Relaxed structures: TaMo

In TaMo, every Mo atom was replaced by Al, Nb or W. Each began in the structure of TaMo, and the atoms and the lattice relaxed within its symmetry.

TaNb (Pm-3m), held on the lattice of TaMo, relaxed in PBE (VASP):
{"group": "Pm-3m", "cell": {"a": 3.231}, "sites": [["Nb", "1a", 0, 0, 0], ["Ta", "1b", 0.5, 0.5, 0.5]]}
